Relaxed structures: Nb2MnFeIr2Al2

Biaxial strain was applied to Nb2MnFeIr2Al2 in the (001) plane. Positive strain is tensile. The atoms and the rest of the lattice relaxed, so that the only stress is the imposed one.

Nb2MnFeIr2Al2 (P-4m2), spin-polarized, relaxed in r2SCAN (our DFT code) (doubtful):
{"group": "P-4m2", "cell": {"a": 4.36, "c": 6.224}, "sites": [["Al", "2g", 0, 0.5, 0.7441], ["Fe", "1c", 0.5, 0.5, 0.5], ["Ir", "1b", 0.5, 0.5, 0], ["Ir", "1d", 0, 0, 0.5], ["Mn", "1a", 0, 0, 0], ["Nb", "2g", 0, 0.5, 0.2581]]}

Nb2MnFeIr2Al2 (P-4m2), spin-polarized, relaxed in MS1 (VASP):
{"group": "P-4m2", "cell": {"a": 4.302, "c": 6.085}, "sites": [["Al", "2g", 0, 0.5, 0.749], ["Fe", "1c", 0.5, 0.5, 0.5], ["Ir", "1b", 0.5, 0.5, 0], ["Ir", "1d", 0, 0, 0.5], ["Mn", "1a", 0, 0, 0], ["Nb", "2g", 0, 0.5, 0.2504]]}

Nb2MnFeIr2Al2 (P-4m2), -0.75% biaxial strain in the (001) plane, spin-polarized, relaxed in PBEsol (Quantum ESPRESSO):
{"group": "P-4m2", "cell": {"a": 4.248, "c": 6.119}, "sites": [["Al", "2g", 0, 0.5, 0.7488], ["Fe", "1c", 0.5, 0.5, 0.5], ["Ir", "1b", 0.5, 0.5, 0], ["Ir", "1d", 0, 0, 0.5], ["Mn", "1a", 0, 0, 0], ["Nb", "2g", 0, 0.5, 0.2497]]}

Nb2MnFeIr2Al2 (P-4m2), -0.75% biaxial strain in the (001) plane, spin-polarized, relaxed in LDA (our DFT code):
{"group": "P-4m2", "cell": {"a": 4.217, "c": 6.078}, "sites": [["Al", "2g", 0, 0.5, 0.7488], ["Fe", "1c", 0.5, 0.5, 0.5], ["Ir", "1b", 0.5, 0.5, 0], ["Ir", "1d", 0, 0, 0.5], ["Mn", "1a", 0, 0, 0], ["Nb", "2g", 0, 0.5, 0.2496]]}

Nb2MnFeIr2Al2 (P-4m2), -0.75% biaxial strain in the (001) plane, spin-polarized, relaxed in r2SCAN (our DFT code):
{"group": "P-4m2", "cell": {"a": 4.278, "c": 6.156}, "sites": [["Al", "2g", 0, 0.5, 0.7492], ["Fe", "1c", 0.5, 0.5, 0.5], ["Ir", "1b", 0.5, 0.5, 0], ["Ir", "1d", 0, 0, 0.5], ["Mn", "1a", 0, 0, 0], ["Nb", "2g", 0, 0.5, 0.2501]]}

Nb2MnFeIr2Al2 (P-4m2), -0.75% biaxial strain in the (001) plane, spin-polarized, relaxed in MS1 (VASP):
{"group": "P-4m2", "cell": {"a": 4.269, "c": 6.131}, "sites": [["Al", "2g", 0, 0.5, 0.749], ["Fe", "1c", 0.5, 0.5, 0.5], ["Ir", "1b", 0.5, 0.5, 0], ["Ir", "1d", 0, 0, 0.5], ["Mn", "1a", 0, 0, 0], ["Nb", "2g", 0, 0.5, 0.2501]]}

Nb2MnFeIr2Al2 (P-4m2), +0.75% biaxial strain in the (001) plane, spin-polarized, relaxed in PBEsol (Quantum ESPRESSO):
{"group": "P-4m2", "cell": {"a": 4.312, "c": 6.022}, "sites": [["Al", "2g", 0, 0.5, 0.7486], ["Fe", "1c", 0.5, 0.5, 0.5], ["Ir", "1b", 0.5, 0.5, 0], ["Ir", "1d", 0, 0, 0.5], ["Mn", "1a", 0, 0, 0], ["Nb", "2g", 0, 0.5, 0.2503]]}

Nb2MnFeIr2Al2 (P-4m2), +0.75% biaxial strain in the (001) plane, spin-polarized, relaxed in LDA (our DFT code):
{"group": "P-4m2", "cell": {"a": 4.281, "c": 5.978}, "sites": [["Al", "2g", 0, 0.5, 0.7486], ["Fe", "1c", 0.5, 0.5, 0.5], ["Ir", "1b", 0.5, 0.5, 0], ["Ir", "1d", 0, 0, 0.5], ["Mn", "1a", 0, 0, 0], ["Nb", "2g", 0, 0.5, 0.2502]]}

Nb2MnFeIr2Al2 (P-4m2), +0.75% biaxial strain in the (001) plane, spin-polarized, relaxed in r2SCAN (our DFT code) (doubtful):
{"group": "P-4m2", "cell": {"a": 4.342, "c": 6.265}, "sites": [["Al", "2g", 0, 0.5, 0.7439], ["Fe", "1c", 0.5, 0.5, 0.5], ["Ir", "1b", 0.5, 0.5, 0], ["Ir", "1d", 0, 0, 0.5], ["Mn", "1a", 0, 0, 0], ["Nb", "2g", 0, 0.5, 0.2584]]}

Nb2MnFeIr2Al2 (P-4m2), +0.75% biaxial strain in the (001) plane, spin-polarized, relaxed in MS1 (VASP):
{"group": "P-4m2", "cell": {"a": 4.334, "c": 6.041}, "sites": [["Al", "2g", 0, 0.5, 0.7489], ["Fe", "1c", 0.5, 0.5, 0.5], ["Ir", "1b", 0.5, 0.5, 0], ["Ir", "1d", 0, 0, 0.5], ["Mn", "1a", 0, 0, 0], ["Nb", "2g", 0, 0.5, 0.2508]]}

Nb2MnFeIr2Al2 (P-4m2), +1.5% biaxial strain in the (001) plane, spin-polarized, relaxed in PBEsol (Quantum ESPRESSO):
{"group": "P-4m2", "cell": {"a": 4.344, "c": 5.976}, "sites": [["Al", "2g", 0, 0.5, 0.7485], ["Fe", "1c", 0.5, 0.5, 0.5], ["Ir", "1b", 0.5, 0.5, 0], ["Ir", "1d", 0, 0, 0.5], ["Mn", "1a", 0, 0, 0], ["Nb", "2g", 0, 0.5, 0.2505]]}

Nb2MnFeIr2Al2 (P-4m2), +1.5% biaxial strain in the (001) plane, spin-polarized, relaxed in LDA (our DFT code):
{"group": "P-4m2", "cell": {"a": 4.312, "c": 5.93}, "sites": [["Al", "2g", 0, 0.5, 0.7485], ["Fe", "1c", 0.5, 0.5, 0.5], ["Ir", "1b", 0.5, 0.5, 0], ["Ir", "1d", 0, 0, 0.5], ["Mn", "1a", 0, 0, 0], ["Nb", "2g", 0, 0.5, 0.2505]]}

Nb2MnFeIr2Al2 (P-4m2), +1.5% biaxial strain in the (001) plane, spin-polarized, relaxed in r2SCAN (our DFT code) (doubtful):
{"group": "P-4m2", "cell": {"a": 4.375, "c": 6.194}, "sites": [["Al", "2g", 0, 0.5, 0.7443], ["Fe", "1c", 0.5, 0.5, 0.5], ["Ir", "1b", 0.5, 0.5, 0], ["Ir", "1d", 0, 0, 0.5], ["Mn", "1a", 0, 0, 0], ["Nb", "2g", 0, 0.5, 0.2579]]}

Nb2MnFeIr2Al2 (P-4m2), +1.5% biaxial strain in the (001) plane, spin-polarized, relaxed in MS1 (VASP):
{"group": "P-4m2", "cell": {"a": 4.366, "c": 5.998}, "sites": [["Al", "2g", 0, 0.5, 0.7489], ["Fe", "1c", 0.5, 0.5, 0.5], ["Ir", "1b", 0.5, 0.5, 0], ["Ir", "1d", 0, 0, 0.5], ["Mn", "1a", 0, 0, 0], ["Nb", "2g", 0, 0.5, 0.2511]]}

Nb2MnFeIr2Al2 (P-4m2), +1.5% biaxial strain in the (001) plane, other dimensions held, spin-polarized, relaxed in PBEsol (Quantum ESPRESSO):
{"group": "P-4m2", "cell": {"a": 4.344, "c": 6.069}, "sites": [["Al", "2g", 0, 0.5, 0.7485], ["Fe", "1c", 0.5, 0.5, 0.5], ["Ir", "1b", 0.5, 0.5, 0], ["Ir", "1d", 0, 0, 0.5], ["Mn", "1a", 0, 0, 0], ["Nb", "2g", 0, 0.5, 0.2502]]}

Nb2MnFeIr2Al2 (P-4m2), +1.5% biaxial strain in the (001) plane, other dimensions held, spin-polarized, relaxed in LDA (our DFT code):
{"group": "P-4m2", "cell": {"a": 4.312, "c": 6.027}, "sites": [["Al", "2g", 0, 0.5, 0.7485], ["Fe", "1c", 0.5, 0.5, 0.5], ["Ir", "1b", 0.5, 0.5, 0], ["Ir", "1d", 0, 0, 0.5], ["Mn", "1a", 0, 0, 0], ["Nb", "2g", 0, 0.5, 0.2502]]}

Nb2MnFeIr2Al2 (P-4m2), +1.5% biaxial strain in the (001) plane, other dimensions held, spin-polarized, relaxed in r2SCAN (our DFT code) (doubtful):
{"group": "P-4m2", "cell": {"a": 4.375, "c": 6.112}, "sites": [["Al", "2g", 0, 0.5, 0.7449], ["Fe", "1c", 0.5, 0.5, 0.5], ["Ir", "1b", 0.5, 0.5, 0], ["Ir", "1d", 0, 0, 0.5], ["Mn", "1a", 0, 0, 0], ["Nb", "2g", 0, 0.5, 0.2567]]}

Nb2MnFeIr2Al2 (P-4m2), +1.5% biaxial strain in the (001) plane, other dimensions held, spin-polarized, relaxed in MS1 (VASP):
{"group": "P-4m2", "cell": {"a": 4.366, "c": 6.084}, "sites": [["Al", "2g", 0, 0.5, 0.7488], ["Fe", "1c", 0.5, 0.5, 0.5], ["Ir", "1b", 0.5, 0.5, 0], ["Ir", "1d", 0, 0, 0.5], ["Mn", "1a", 0, 0, 0], ["Nb", "2g", 0, 0.5, 0.2508]]}
